Relaxed structures: In3Ga3As5Sb

One point defect at a time was put into In3Ga3As5Sb: Sb-on-Ga antisite (site 1 of 3); As vacancy (site 2 of 5). The perfect cell has 48 atoms. Its lattice was held, and the atoms relaxed.

In3Ga3As5Sb (P3m1), relaxed in r2SCAN:
{"group": "P3m1", "cell": {"a": 4.215, "c": 20.804}, "sites": [["As", "1a", 0, 0, 0.3375], ["As", "1a", 0, 0, 0.839], ["As", "1b", "1/3", "2/3", 0.1657], ["As", "1c", "2/3", "1/3", 0.4908], ["As", "1c", "2/3", "1/3", 0.993], ["Ga", "1a", 0, 0, 0.4552], ["Ga", "1a", 0, 0, 0.9578], ["Ga", "1b", "1/3", "2/3", 0.8049], ["In", "1b", "1/3", "2/3", 0.2921], ["In", "1c", "2/3", "1/3", 0.1201], ["In", "1c", "2/3", "1/3", 0.6169], ["Sb", "1b", "1/3", "2/3", 0.677]]}

In3Ga3As5Sb (P3m1), relaxed in PBEsol:
{"group": "P3m1", "cell": {"a": 4.202, "c": 20.73}, "sites": [["As", "1a", 0, 0, 0.007], ["As", "1a", 0, 0, 0.5092], ["As", "1b", "1/3", "2/3", 0.1611], ["As", "1b", "1/3", "2/3", 0.6626], ["As", "1c", "2/3", "1/3", 0.8344], ["Ga", "1b", "1/3", "2/3", 0.042], ["Ga", "1b", "1/3", "2/3", 0.5446], ["Ga", "1c", "2/3", "1/3", 0.1951], ["In", "1a", 0, 0, 0.3831], ["In", "1a", 0, 0, 0.8799], ["In", "1c", "2/3", "1/3", 0.708], ["Sb", "1c", "2/3", "1/3", 0.323]]}

A neutral Sb-on-Ga antisite (site 1 of 3) in In3Ga3As5Sb (P3m1), 48-atom cell, relaxed in r2SCAN:
{"group": "P3m1", "cell": {"a": 8.431, "c": 20.804}, "sites": [["As", "1a", 0, 0, 0.1627], ["As", "1a", 0, 0, 0.6628], ["As", "1b", "1/3", "2/3", 0.0081], ["As", "1b", "1/3", "2/3", 0.5077], ["As", "1c", "2/3", "1/3", 0.8287], ["As", "3d", 0.0028, 0.5014, 0.6616], ["As", "3d", 0.1666, 0.3332, 0.8352], ["As", "3d", 0.3332, 0.1666, 0.5098], ["As", "3d", 0.3686, 0.1843, 0.005], ["As", "3d", 0.5003, 0.0006, 0.163], ["Ga", "1a", 0, 0, 0.5445], ["Ga", "1c", "2/3", "1/3", 0.1982], ["Ga", "3d", 0.0017, 0.5009, 0.5436], ["Ga", "3d", 0.0023, 0.5011, 0.0452], ["Ga", "3d", 0.1681, 0.3361, 0.1972], ["In", "1b", "1/3", "2/3", 0.3815], ["In", "1b", "1/3", "2/3", 0.8806], ["In", "1c", "2/3", "1/3", 0.7028], ["In", "3d", 0.1665, 0.333, 0.708], ["In", "3d", 0.3335, 0.1667, 0.3838], ["In", "3d", 0.3393, 0.1696, 0.878], ["Sb", "1a", 0, 0, 0.0338], ["Sb", "1c", "2/3", "1/3", 0.325], ["Sb", "3d", 0.1656, 0.3312, 0.3241]]}

A neutral Sb-on-Ga antisite (site 1 of 3) in In3Ga3As5Sb (P3m1), 48-atom cell, relaxed in PBEsol:
{"group": "P3m1", "cell": {"a": 8.404, "c": 20.73}, "sites": [["As", "1a", 0, 0, 0.1624], ["As", "1a", 0, 0, 0.663], ["As", "1b", "1/3", "2/3", 0.0078], ["As", "1b", "1/3", "2/3", 0.5077], ["As", "1c", "2/3", "1/3", 0.8286], ["As", "3d", 0.0032, 0.5016, 0.6617], ["As", "3d", 0.1666, 0.3332, 0.8352], ["As", "3d", 0.3332, 0.1666, 0.5106], ["As", "3d", 0.3686, 0.1843, 0.0049], ["As", "3d", 0.5005, 0.001, 0.163], ["Ga", "1a", 0, 0, 0.5447], ["Ga", "1c", "2/3", "1/3", 0.1974], ["Ga", "3d", 0.0023, 0.5011, 0.5437], ["Ga", "3d", 0.0035, 0.5017, 0.0449], ["Ga", "3d", 0.1679, 0.3357, 0.1965], ["In", "1b", "1/3", "2/3", 0.3817], ["In", "1b", "1/3", "2/3", 0.8804], ["In", "1c", "2/3", "1/3", 0.7027], ["In", "3d", 0.1665, 0.333, 0.7083], ["In", "3d", 0.3339, 0.167, 0.3848], ["In", "3d", 0.3393, 0.1696, 0.8779], ["Sb", "1a", 0, 0, 0.0331], ["Sb", "1c", "2/3", "1/3", 0.3245], ["Sb", "3d", 0.165, 0.33, 0.3238]]}

A neutral As vacancy (site 2 of 5) in In3Ga3As5Sb (P3m1), 48-atom cell, spin-polarized, relaxed in r2SCAN:
{"group": "P3m1", "cell": {"a": 8.431, "c": 20.804}, "sites": [["As", "1a", 0, 0, 0.6629], ["As", "1b", "1/3", "2/3", 0.0083], ["As", "1b", "1/3", "2/3", 0.5081], ["As", "1c", "2/3", "1/3", 0.8402], ["As", "3d", 0.1667, 0.3334, 0.8353], ["As", "3d", 0.3236, 0.1618, 0.0115], ["As", "3d", 0.3326, 0.1663, 0.5084], ["As", "3d", 0.5009, 0.0018, 0.1591], ["As", "3d", 0.5009, 0.0019, 0.6633], ["Ga", "1a", 0, 0, 0.0717], ["Ga", "1a", 0, 0, 0.5452], ["Ga", "1c", "2/3", "1/3", 0.1929], ["Ga", "3d", 0, 0.5, 0.5451], ["Ga", "3d", 0.1604, 0.3208, 0.1839], ["Ga", "3d", 0.5032, 0.0063, 0.0409], ["In", "1b", "1/3", "2/3", 0.3798], ["In", "1b", "1/3", "2/3", 0.8817], ["In", "1c", "2/3", "1/3", 0.7124], ["In", "3d", 0.1667, 0.3335, 0.7088], ["In", "3d", 0.3277, 0.1639, 0.3819], ["In", "3d", 0.3279, 0.164, 0.8838], ["Sb", "1c", "2/3", "1/3", 0.3221], ["Sb", "3d", 0.1656, 0.3312, 0.3157]]}

A neutral As vacancy (site 2 of 5) in In3Ga3As5Sb (P3m1), 48-atom cell, spin-polarized, relaxed in PBEsol:
{"group": "P3m1", "cell": {"a": 8.404, "c": 20.73}, "sites": [["As", "1a", 0, 0, 0.663], ["As", "1b", "1/3", "2/3", 0.009], ["As", "1b", "1/3", "2/3", 0.5078], ["As", "1c", "2/3", "1/3", 0.8416], ["As", "3d", 0.1669, 0.3337, 0.8356], ["As", "3d", 0.3223, 0.1612, 0.0124], ["As", "3d", 0.3324, 0.1662, 0.5083], ["As", "3d", 0.5005, 0.0009, 0.1599], ["As", "3d", 0.5011, 0.0022, 0.6634], ["Ga", "1a", 0, 0, 0.0731], ["Ga", "1a", 0, 0, 0.5448], ["Ga", "1c", "2/3", "1/3", 0.1923], ["Ga", "3d", 0.1563, 0.3127, 0.1822], ["Ga", "3d", 0.5001, 0.0002, 0.5445], ["Ga", "3d", 0.5031, 0.0062, 0.0414], ["In", "1b", "1/3", "2/3", 0.3792], ["In", "1b", "1/3", "2/3", 0.8824], ["In", "1c", "2/3", "1/3", 0.7131], ["In", "3d", 0.1668, 0.3336, 0.7089], ["In", "3d", 0.3265, 0.1632, 0.3817], ["In", "3d", 0.3269, 0.1635, 0.8843], ["Sb", "1c", "2/3", "1/3", 0.3218], ["Sb", "3d", 0.1654, 0.3309, 0.3143]]}
